Crystal record: Ti2Ni3Rh3 (R-3m)

Ti2Ni3Rh3 was derived from TiRh3 (Pm-3m) by making a 1 + 1 superlattice of Rh and Zn (111) planes, then replacing Zn by Ni.

The geometry is from r2SCAN (VASP, 450 eV cutoff) under symmetry constraints. Single-point runs followed with RPA@r2SCAN (VASP). Values from the machine-learned potential PET-OMat-S follow a separate relaxation.

Computing times, on virtual CPUs of a shared Intel Xeon server
Method | k-points | One run
r2SCAN (VASP) | 9×9×9 | not given
r2SCAN (GPAW) | 9×9×9 | 5.6 min on 8 CPUs
rMS-RPBEl (VASP) | 9×9×9 | not given
RPA@r2SCAN (VASP) | n/a | not given
PET-OMat-S | n/a | under 1 s on 1 CPU
One run is the wall time to compute the 8-atom cell from scratch, at fixed geometry with those k-points, plus any analysis of its bands, orbitals and charges, which differs between methods. The RPA's time for a cell covers about twenty starts of its program, on the primitive cell and several k-meshes, which count as one run.

The properties listed below are for a state with no moment on Ni. The RPA's numerical error is about 5 meV per atom in a crystal with a clear gap and 15 in one without, or at times three times that, so it doesn't resolve smaller differences. Its formation energies count from magnetic elements whose own energies can be 0.1 to 0.2 eV per atom off. The density of states is a broadened average over interpolated bands, and can be 20% or more from the value at the Fermi level itself.

Property | Method and value
Formation energy (eV/atom) | r2SCAN gives −0.549, RPA@r2SCAN gives −0.533, PET-OMat-S gives −0.536
Volume per atom (Å³) | r2SCAN gives 12.85, PET-OMat-S gives 13.08
Bulk modulus (GPa) | PET-OMat-S gives 212
Density of states at E_F (states/eV per atom) | r2SCAN gives 0.81

It has no band gap in r2SCAN, and the states at the Fermi level are mainly Ni d and Rh d.

At 0 K, PET-OMat-S finds no imaginary vibration in a supercell of 64 atoms.

data_Ti2Ni3Rh3
_symmetry_space_group_name_H-M 'R-3m'
_symmetry_Int_Tables_number 166
_cell_length_a 5.292
_cell_length_b 5.292
_cell_length_c 12.717
_cell_angle_alpha 90
_cell_angle_beta 90
_cell_angle_gamma 120
loop_
_atom_site_label
_atom_site_fract_x
_atom_site_fract_y
_atom_site_fract_z
Ti1 0 0 0
Ti2 0 0 0.5
Ni1 0 0.5 0
Rh1 0 0.5 0.5